Relaxed structures: PtBi2Se

In PtBi2Se, one Se atom in 7 was replaced by Cl or Te. All runs used one cell of 28 atoms, in which the atoms and the lattice relaxed.

PtBi2Se (R-3m), relaxed in r2SCAN (our DFT code):
{"group": "R-3m", "cell": {"a": 4.046, "c": 21.506}, "sites": [["Bi", "6c", 0, 0, 0.2603], ["Pt", "3a", 0, 0, 0], ["Se", "3b", 0, 0, 0.5]]}

PtBi2Se (R-3m), relaxed in PBEsol (our DFT code):
{"group": "R-3m", "cell": {"a": 3.991, "c": 21.526}, "sites": [["Bi", "6c", 0, 0, 0.2594], ["Pt", "3a", 0, 0, 0], ["Se", "3b", 0, 0, 0.5]]}

PtBi2Se (R-3m), relaxed in vdW-DF3-opt2 (Quantum ESPRESSO):
{"group": "R-3m", "cell": {"a": 4.024, "c": 21.682}, "sites": [["Bi", "6c", 0, 0, 0.2595], ["Pt", "3a", 0, 0, 0], ["Se", "3b", 0, 0, 0.5]]}

PtBi2Se (R-3m), relaxed in HSE06 (our DFT code):
{"group": "R-3m", "cell": {"a": 4.006, "c": 21.615}, "sites": [["Bi", "6c", 0, 0, 0.2594], ["Pt", "3a", 0, 0, 0], ["Se", "3b", 0, 0, 0.5]]}

Cl substituting for Se in PtBi2Se (R-3m), 1 in 7, relaxed in r2SCAN (our DFT code):
{"group": "R-3", "cell": {"a": 10.645, "c": 21.85}, "sites": [["Bi", "6c", 0, 0, 0.2602], ["Bi", "18f", 0.0471, 0.8099, 0.9256], ["Bi", "18f", 0.0529, 0.8061, 0.4032], ["Cl", "3b", 0, 0, 0.5], ["Pt", "3a", 0, 0, 0], ["Pt", "18f", 0.0515, 0.8124, 0.6656], ["Se", "18f", 0.0454, 0.8077, 0.1668]]}

Cl substituting for Se in PtBi2Se (R-3m), 1 in 7, relaxed in PBEsol (our DFT code):
{"group": "R-3", "cell": {"a": 10.485, "c": 21.891}, "sites": [["Bi", "6c", 0, 0, 0.2421], ["Bi", "18f", 0.0454, 0.2372, 0.4257], ["Bi", "18f", 0.0532, 0.248, 0.9051], ["Cl", "3a", 0, 0, 0], ["Pt", "3b", 0, 0, 0.5], ["Pt", "18f", 0.051, 0.2362, 0.1657], ["Se", "18f", 0.0459, 0.2388, 0.6659]]}

Cl substituting for Se in PtBi2Se (R-3m), 1 in 7, relaxed in vdW-DF3-opt2 (Quantum ESPRESSO):
{"group": "R-3", "cell": {"a": 10.563, "c": 22.071}, "sites": [["Bi", "6c", 0, 0, 0.2409], ["Bi", "18f", 0.0465, 0.237, 0.4252], ["Bi", "18f", 0.0524, 0.2465, 0.9048], ["Cl", "3a", 0, 0, 0], ["Pt", "3b", 0, 0, 0.5], ["Pt", "18f", 0.0508, 0.2381, 0.1657], ["Se", "18f", 0.0464, 0.2386, 0.6664]]}

Cl substituting for Se in PtBi2Se (R-3m), 1 in 7, relaxed in HSE06 (our DFT code):
{"group": "R-3", "cell": {"a": 10.561, "c": 21.899}, "sites": [["Bi", "6c", 0, 0, 0.2595], ["Bi", "18f", 0.0467, 0.8099, 0.9243], ["Bi", "18f", 0.0546, 0.8067, 0.4032], ["Cl", "3b", 0, 0, 0.5], ["Pt", "3a", 0, 0, 0], ["Pt", "18f", 0.0532, 0.813, 0.6656], ["Se", "18f", 0.0446, 0.8073, 0.1669]]}

Te substituting for Se in PtBi2Se (R-3m), 1 in 7, relaxed in r2SCAN (our DFT code) (doubtful):
{"group": "R-3", "cell": {"a": 10.783, "c": 21.485}, "sites": [["Bi", "6c", 0, 0, 0.2405], ["Bi", "18f", 0.0444, 0.236, 0.4268], ["Bi", "18f", 0.0509, 0.2438, 0.9036], ["Pt", "3b", 0, 0, 0.5], ["Pt", "18f", 0.0525, 0.2383, 0.1669], ["Se", "18f", 0.0445, 0.2365, 0.666], ["Te", "3a", 0, 0, 0]]}

Te substituting for Se in PtBi2Se (R-3m), 1 in 7, relaxed in PBEsol (our DFT code):
{"group": "R-3", "cell": {"a": 10.647, "c": 21.46}, "sites": [["Bi", "6c", 0, 0, 0.2583], ["Bi", "18f", 0.0436, 0.8074, 0.9264], ["Bi", "18f", 0.0522, 0.8066, 0.4048], ["Pt", "3a", 0, 0, 0], ["Pt", "18f", 0.0527, 0.8158, 0.6667], ["Se", "18f", 0.0447, 0.8074, 0.1658], ["Te", "3b", 0, 0, 0.5]]}

Te substituting for Se in PtBi2Se (R-3m), 1 in 7, relaxed in vdW-DF3-opt2 (Quantum ESPRESSO):
{"group": "R-3", "cell": {"a": 10.728, "c": 21.636}, "sites": [["Bi", "6c", 0, 0, 0.2586], ["Bi", "18f", 0.0438, 0.8078, 0.9262], ["Bi", "18f", 0.052, 0.8068, 0.4047], ["Pt", "3a", 0, 0, 0], ["Pt", "18f", 0.053, 0.8153, 0.6667], ["Se", "18f", 0.0448, 0.8075, 0.1658], ["Te", "3b", 0, 0, 0.5]]}

Te substituting for Se in PtBi2Se (R-3m), 1 in 7, relaxed in HSE06 (our DFT code):
{"group": "R-3", "cell": {"a": 10.74, "c": 21.365}, "sites": [["Bi", "6c", 0, 0, 0.2585], ["Bi", "18f", 0.0437, 0.8076, 0.9265], ["Bi", "18f", 0.0514, 0.8069, 0.404], ["Pt", "3a", 0, 0, 0], ["Pt", "18f", 0.0528, 0.8152, 0.667], ["Se", "18f", 0.0442, 0.8075, 0.1657], ["Te", "3b", 0, 0, 0.5]]}
